Relaxed structures: Ag4Au5Zn

A uniaxial stress strained Ag4Au5Zn along [100]. Positive strain is tensile. Indices refer to the conventional cell of the ordered crystal (P2/m). The atoms and the rest of the lattice relaxed, so that the only stress is the imposed one.

Ag4Au5Zn (P2/m), -0.5% uniaxial strain along [100], relaxed in r2SCAN:
{"group": "P2/m", "cell": {"a": 7.111, "b": 2.904, "c": 8.481, "beta": 103.2}, "sites": [["Ag", "2m", 0.1917, 0, 0.5969], ["Ag", "2m", 0.4221, 0, 0.1984], ["Au", "1h", 0.5, 0.5, 0.5], ["Au", "2n", 0.111, 0.5, 0.2877], ["Au", "2n", 0.2766, 0.5, 0.9062], ["Zn", "1a", 0, 0, 0]]}

Ag4Au5Zn (P2/m), -0.5% uniaxial strain along [100], relaxed in PBEsol:
{"group": "P2/m", "cell": {"a": 6.975, "b": 2.876, "c": 8.503, "beta": 104.82}, "sites": [["Ag", "2m", 0.1946, 0, 0.598], ["Ag", "2m", 0.4127, 0, 0.1999], ["Au", "1h", 0.5, 0.5, 0.5], ["Au", "2n", 0.1049, 0.5, 0.2894], ["Au", "2n", 0.2862, 0.5, 0.9059], ["Zn", "1a", 0, 0, 0]]}

Ag4Au5Zn (P2/m), -0.5% uniaxial strain along [100], relaxed in HSE06:
{"group": "P2/m", "cell": {"a": 7.107, "b": 2.948, "c": 8.486, "beta": 103.57}, "sites": [["Ag", "2m", 0.1929, 0, 0.5977], ["Ag", "2m", 0.4181, 0, 0.1986], ["Au", "1h", 0.5, 0.5, 0.5], ["Au", "2n", 0.1086, 0.5, 0.2875], ["Au", "2n", 0.2808, 0.5, 0.9064], ["Zn", "1a", 0, 0, 0]]}

Ag4Au5Zn (P2/m), +0.5% uniaxial strain along [100], relaxed in r2SCAN:
{"group": "P2/m", "cell": {"a": 7.184, "b": 2.892, "c": 8.441, "beta": 102.94}, "sites": [["Ag", "2m", 0.1907, 0, 0.5962], ["Ag", "2m", 0.4249, 0, 0.1971], ["Au", "1h", 0.5, 0.5, 0.5], ["Au", "2n", 0.1138, 0.5, 0.2871], ["Au", "2n", 0.2731, 0.5, 0.9049], ["Zn", "1a", 0, 0, 0]]}

Ag4Au5Zn (P2/m), +0.5% uniaxial strain along [100], relaxed in PBEsol:
{"group": "P2/m", "cell": {"a": 7.046, "b": 2.866, "c": 8.468, "beta": 104.73}, "sites": [["Ag", "2m", 0.1939, 0, 0.5974], ["Ag", "2m", 0.4145, 0, 0.1996], ["Au", "1h", 0.5, 0.5, 0.5], ["Au", "2n", 0.106, 0.5, 0.2886], ["Au", "2n", 0.2847, 0.5, 0.9051], ["Zn", "1a", 0, 0, 0]]}

Ag4Au5Zn (P2/m), +0.5% uniaxial strain along [100], relaxed in HSE06:
{"group": "P2/m", "cell": {"a": 7.178, "b": 2.892, "c": 8.574, "beta": 104.09}, "sites": [["Ag", "2m", 0.1929, 0, 0.5972], ["Ag", "2m", 0.4188, 0, 0.1989], ["Au", "1h", 0.5, 0.5, 0.5], ["Au", "2n", 0.1089, 0.5, 0.2876], ["Au", "2n", 0.2807, 0.5, 0.9057], ["Zn", "1a", 0, 0, 0]]}

Ag4Au5Zn (P2/m), +1% uniaxial strain along [100], relaxed in r2SCAN:
{"group": "P2/m", "cell": {"a": 7.22, "b": 2.887, "c": 8.422, "beta": 102.84}, "sites": [["Ag", "2m", 0.1902, 0, 0.5958], ["Ag", "2m", 0.4264, 0, 0.1964], ["Au", "1h", 0.5, 0.5, 0.5], ["Au", "2n", 0.1153, 0.5, 0.2868], ["Au", "2n", 0.2713, 0.5, 0.9042], ["Zn", "1a", 0, 0, 0]]}

Ag4Au5Zn (P2/m), +1% uniaxial strain along [100], relaxed in PBEsol:
{"group": "P2/m", "cell": {"a": 7.081, "b": 2.861, "c": 8.443, "beta": 104.54}, "sites": [["Ag", "2m", 0.1934, 0, 0.597], ["Ag", "2m", 0.4159, 0, 0.1993], ["Au", "1h", 0.5, 0.5, 0.5], ["Au", "2n", 0.1071, 0.5, 0.2882], ["Au", "2n", 0.2833, 0.5, 0.9046], ["Zn", "1a", 0, 0, 0]]}

Ag4Au5Zn (P2/m), +1% uniaxial strain along [100], relaxed in HSE06:
{"group": "P2/m", "cell": {"a": 7.214, "b": 2.877, "c": 8.579, "beta": 104.02}, "sites": [["Ag", "2m", 0.1923, 0, 0.597], ["Ag", "2m", 0.4205, 0, 0.1985], ["Au", "1h", 0.5, 0.5, 0.5], ["Au", "2n", 0.1105, 0.5, 0.2876], ["Au", "2n", 0.2789, 0.5, 0.9052], ["Zn", "1a", 0, 0, 0]]}

Ag4Au5Zn (P2/m), +1% uniaxial strain along [100], other dimensions held, relaxed in r2SCAN:
{"group": "P2/m", "cell": {"a": 7.219, "b": 2.898, "c": 8.465, "beta": 103.18}, "sites": [["Ag", "2m", 0.1906, 0, 0.596], ["Ag", "2m", 0.4258, 0, 0.1969], ["Au", "1h", 0.5, 0.5, 0.5], ["Au", "2n", 0.1145, 0.5, 0.2869], ["Au", "2n", 0.2722, 0.5, 0.9046], ["Zn", "1a", 0, 0, 0]]}

Ag4Au5Zn (P2/m), +1% uniaxial strain along [100], other dimensions held, relaxed in PBEsol:
{"group": "P2/m", "cell": {"a": 7.081, "b": 2.87, "c": 8.49, "beta": 104.9}, "sites": [["Ag", "2m", 0.1939, 0, 0.5972], ["Ag", "2m", 0.4146, 0, 0.1995], ["Au", "1h", 0.5, 0.5, 0.5], ["Au", "2n", 0.1061, 0.5, 0.2884], ["Au", "2n", 0.2846, 0.5, 0.9049], ["Zn", "1a", 0, 0, 0]]}

Ag4Au5Zn (P2/m), +1% uniaxial strain along [100], other dimensions held, relaxed in HSE06:
{"group": "P2/m", "cell": {"a": 7.214, "b": 2.907, "c": 8.567, "beta": 104.16}, "sites": [["Ag", "2m", 0.1927, 0, 0.597], ["Ag", "2m", 0.4196, 0, 0.1986], ["Au", "1h", 0.5, 0.5, 0.5], ["Au", "2n", 0.1096, 0.5, 0.2872], ["Au", "2n", 0.2797, 0.5, 0.9054], ["Zn", "1a", 0, 0, 0]]}
